Computed properties of Gd2MoO6 (I-42m)

The starting structure is a calculated one from the Alexandria database (agm002177386).

Method
VASP relaxed the cell in PBEsol, with PBE PAW potentials (O, Mo_sv, Gd), a 520 eV cutoff, Gaussian smearing of 0.02 eV. That geometry also served for the hybrid HSE06 (VASP). A copy was also relaxed with the machine-learned potential PET-OMat-S.

Computing times, on virtual CPUs of a shared Intel Xeon server
Method | k-points | One run
PBEsol (VASP) | 6×6×6 | 3.6 min on 4 CPUs
r2SCAN (VASP) | 6×6×6 | 33 min on 2 CPUs
mBEEF (VASP) | 6×6×6 | 10 min on 2 CPUs
HSE06 (VASP) | 4×4×4 | 43 min on 16 CPUs
M06-SX (VASP) | 4×4×4 | 47 min on 16 CPUs
PET-OMat-S | n/a | under 1 s on 1 CPU
One run is the wall time to compute the 9-atom cell from scratch, at fixed geometry with those k-points, plus any analysis of its bands, orbitals and charges, which differs between methods.

A machine-learned potential finds that this structure, once disturbed, distorts and gains at least 39 meV per atom. PBEsol: Without U the 4f levels lie too near the Fermi level. HSE06: An open 4f shell can settle in one of several states. The spins were started parallel, and another order may lie lower.

Structure
The crystal is tetragonal (I-42m). Its primitive cell in POSCAR format:
Gd2MoO6
1.0
0 -4.1013 0
-4.1013 0 0
2.0506 -2.0506 -7.7642
O Mo Gd
6 1 2
Direct
0.25 0.25 0.5
0.75 0.75 0.5
0.3108 0.6892 0.8607
0.1715 0.3108 0.1393
0.8285 0.1715 0.8607
0.6892 0.8285 0.1393
0 0 0
0.3169 0.6831 0.3662
0.6831 0.3169 0.6338

Properties
Property | Method and value
Band gap (eV) | PBEsol gives 3.12, HSE06 gives 4.71
Formation energy (eV/atom) | PBEsol gives −2.949
Spin moment per atom (μB) | PBEsol gives 1.56, HSE06 gives 1.56
Volume per atom (Å³) | PBEsol gives 14.51, PET-OMat-S gives 15.04

In PBEsol the valence edge is mainly O p and Gd f; the conduction edge is mainly Gd f and Mo d.

Stability
At 0 K, PET-OMat-S finds it unstable, with imaginary vibration in a supercell of 36 atoms (down to 55i cm⁻¹).